SrCa3V2O9 (P-3m1)

The starting structure is that of Ba3SrNb2O9 (P-3m1), with Nb replaced by V, and Ba replaced by Ca.

VASP relaxed the atoms and the lattice in PBE+U, with PBE PAW potentials (O, Ca_pv, V_pv, Sr_sv), a 520 eV cutoff, Gaussian smearing of 0.05 eV, U = 3.25 eV on V d and 5×5×3 k-points along the computed cell's own vectors. r2SCAN was run once at that geometry, with no U, from the same starting spins. The spins are collinear and spin–orbit coupling is left out, so no moment has an orbital part. An atom's moment is the part within a sphere round it, so the atoms' moments needn't add up to the cell's.

Computing times, on virtual CPUs of a shared Intel Xeon server
Method | k-points | Work | Runs | Total CPU time
PBE+U (VASP) | 5×5×3 | 1 cell of 15 atoms, relaxed | 3 | 18 min
r2SCAN (VASP) | 5×5×3 | 1 cell of 15 atoms, fixed geometry | 1 | 16 min
A total includes any relaxation, mostly from another method's geometry, and further runs for band edges, spin states, other properties or references, whose cells and meshes can differ.

A machine-learned potential finds that the relaxed structure, once disturbed, distorts and gains about 129 meV per atom or more. The PBE+U formation energy is against the pure elements, each relaxed by the same method but with no U on V. It includes the fitted corrections of Wang et al. (2021) that the Materials Project uses: −0.687 eV for each O and −1.700 eV for each V. In a test on known compounds, such values lay typically 0.05 eV per atom from measured enthalpies, and over 0.18 in one case of ten. It doesn't show whether the crystal is stable against other compounds.

The crystal is trigonal, P-3m1 (No. 164), with a = 5.504 Å, c = 8.072 Å. These and the sites are of the conventional cell, and the computed one has 15 atoms.

Element | Site | Position | Spin moment in PBE+U (μB) | Spin moment in r2SCAN (μB)
O | 6i | 0.1702, 0.3404, 0.2740 | 0.00 | 0.00
O | 3e | 0, 1/2, 0 | 0.00 | 0.00
Ca | 1a | 0, 0, 0 | 0.00 | 0.00
Ca | 2d | 2/3, 1/3, 0.2063 | 0.00 | 0.00
V | 2d | 1/3, 2/3, 0.1719 | 0.00 | 0.00
Sr | 1b | 0, 0, 1/2 | 0.00 | 0.00

Net spin moment of the 15-atom cell: PBE+U gives 0.00 μB, r2SCAN gives 0.00 μB
Formation energy: PBE+U gives −2.876 eV/atom
Volume: PBE+U gives 14.12 Å³ per atom

In PBE+U the state given has no atom with a moment of 0.1 μB or more, and a gap at the computed k-points. Its spins started with sizes of 3 μB on V. The crystal was first relaxed from a start with parallel spins, and one other pattern of signs was then tried at that geometry. That ended with much the same moments as the first. An order that wasn't tried may lie lower. The relaxation kept the symmetry of the atoms and their starting spins. Any distortions of under 0.02 Å were then averaged out.